Relaxed structures: HfZrO4

The crystal structure of HfZrO4 was changed from Pban to Cmmm, P21/c or I41/a. The composition was held, and the atoms and the lattice relaxed within each structure's symmetry.

HfZrO4 (Pban), relaxed in PBEsol (VASP):
{"group": "Pban", "origin": 2, "cell": {"a": 5.05, "b": 5.153, "c": 5.047}, "sites": [["Hf", "2a", 0.25, 0.25, 0], ["O", "8m", 0.0053, 0.0474, 0.7507], ["Zr", "2c", 0.25, 0.75, 0.5]]}
